Monoclinic MnSb2F8 from first principles

The starting structure is that of MgAu2F8 (P21/c), with Mg replaced by Mn, and Au replaced by Sb.

VASP relaxed the atoms and the lattice in PBE+U, with PBE PAW potentials (F, Mn_pv, Sb), a 520 eV cutoff, Gaussian smearing of 0.05 eV, U = 3.9 eV on Mn d and 4×4×2 k-points along the computed cell's own vectors. r2SCAN was run once at that geometry, with no U, from the same starting spins. The spins are collinear and spin–orbit coupling is left out, so no moment has an orbital part. An atom's moment is the part within a sphere round it, so the atoms' moments needn't add up to the cell's. In a test, such moments on V to Ni lay typically 0.2 to 0.4 μB from measured ordered moments. In a test, a search of spin orders like the one below ended with antiparallel spins for three in four known antiferromagnets, and with parallel ones for seven in eight ferromagnets.

Computing times, on virtual CPUs of a shared server
Method | k-points | Work | Runs | Total CPU time
PBE+U (VASP) | 4×4×2 | 1 cell of 22 atoms, relaxed | 3 | 2 h
r2SCAN (VASP) | 4×4×2 | 1 cell of 22 atoms, fixed geometry | 1 | 72 min
A total includes any relaxation, mostly from another method's geometry, and further runs for band edges, spin states, other properties or references, whose cells and meshes can differ.

A machine-learned potential finds that the relaxed structure, once disturbed, distorts and gains about 8 meV per atom or more. The atoms moved far, or the cell changed much in shape, as it relaxed. So its bonds may not be those of the starting structure. The PBE+U formation energy is against the pure elements, each relaxed by the same method but with no U on Mn. It includes the fitted corrections of Wang et al. (2021) that the Materials Project uses: −0.462 eV for each F and −1.668 eV for each Mn. In a test on known compounds, such values lay typically 0.05 eV per atom from measured enthalpies, and over 0.18 in one case of ten. It doesn't show whether the crystal is stable against other compounds.

The crystal is monoclinic, P21/c (No. 14), with a = 6.125 Å, b = 5.577 Å, c = 12.182 Å, β = 110.9°. These and the sites are of the conventional cell, and the computed one has 22 atoms.

Element | Site | Position | Spin moment in PBE+U (μB) | Spin moment in r2SCAN (μB)
F | 4e | 0.6080, 0.3729, 0.1784 | 0.02 | 0.02
F | 4e | 0.2201, 0.2575, 0.4573 | 0.01 | 0.02
F | 4e | 0.2777, 0.7307, 0.0556 | 0.01 | 0.02
F | 4e | 0.0975, 0.5381, 0.2151 | 0.00 | 0.00
Mn | 2d | 1/2, 0, 1/2 | 4.68 | 4.63
Sb | 4e | 0.1131, 0.8717, 0.1588 | 0.01 | 0.02

Property | Method and value
Net spin moment of the 22-atom cell | PBE+U gives 10.00 μB, r2SCAN gives 10.00 μB
Formation energy | PBE+U gives −2.731 eV/atom
Volume | PBE+U gives 17.67 Å³ per atom

In PBE+U the state given has parallel spins, and a gap at the computed k-points. Its spins started with sizes of 5 μB on Mn. The crystal was first relaxed from a start with parallel spins, and one other pattern of signs was then tried at that geometry. The first state is the one given. The other had antiparallel spins that cancel, and lay within 1 meV per atom of Mn of it, above or below. So small a difference leaves the true order open. The relaxation kept the symmetry of the atoms and their starting spins. Any distortions of under 0.02 Å were then averaged out.